CoNi3PtGe (P3m1)

This crystal was modelled from CoNi3SiGe (P3m1; itself made from Ni2Si by substitution) by replacing Si by Pt.

How was it computed?
VASP relaxed the cell in PBEsol, with PBE PAW potentials (Co, Ni, Ge_d, Pt), a 500 eV cutoff, Gaussian smearing of 0.1 eV. That geometry also served for r2SCAN (VASP). A copy was also relaxed with the machine-learned potential MACE-MPA-0.

Computing times, on virtual CPUs of a shared Intel Xeon server
Method | k-points | One run
PBEsol (VASP) | 12×12×8 | 4.8 min on 2 CPUs
r2SCAN (VASP) | 12×12×8 | 15 min on 2 CPUs
MACE-MPA-0 | n/a | under 1 s on 1 CPU
One run is the wall time to compute the 6-atom cell from scratch, at fixed geometry with those k-points, plus any analysis of its bands, orbitals and charges, which differs between methods.

A machine-learned potential finds that this structure, once disturbed, distorts and gains at least 44 meV per atom. The density of states is a broadened average over interpolated bands, and can be 20% or more from the value at the Fermi level itself. Bulk CoNi3PtGe was computed with parallel spins. At its relaxed geometry under PBEsol, one antiparallel start ends about 15 meV per magnetic atom higher, and no other order was tried.

Where are the atoms?
The crystal is trigonal (P3m1). Its primitive cell in POSCAR format:
CoNi3PtGe
1.0
4.0189 0 0
-2.0094 3.4804 0
0 0 5.0285
Pt Co Ni Ge
1 1 3 1
Direct
0 0 0.3197
0.3333 0.6667 0.5684
0.6667 0.3333 0.1044
0 0 0.8273
0.3333 0.6667 0.0497
0.6667 0.3333 0.6305

What does the calculation predict?
Formation energy (eV/atom): PBEsol gives −0.118, MACE-MPA-0 gives −0.094
Spin moment per atom (μB): PBEsol gives 0.27, r2SCAN gives 0.49
Volume per atom (Å³): PBEsol gives 11.72, MACE-MPA-0 gives 12.25
Bulk modulus (GPa): MACE-MPA-0 gives 198
Density of states at E_F (states/eV per atom): PBEsol gives 1.28, r2SCAN gives 0.71

It has no band gap in PBEsol, and the states at the Fermi level are mainly Ni d and Co d.

What is known of its stability?
At 0 K, MACE-MPA-0 finds it unstable, with imaginary vibration in a supercell of 48 atoms (down to 31i cm⁻¹).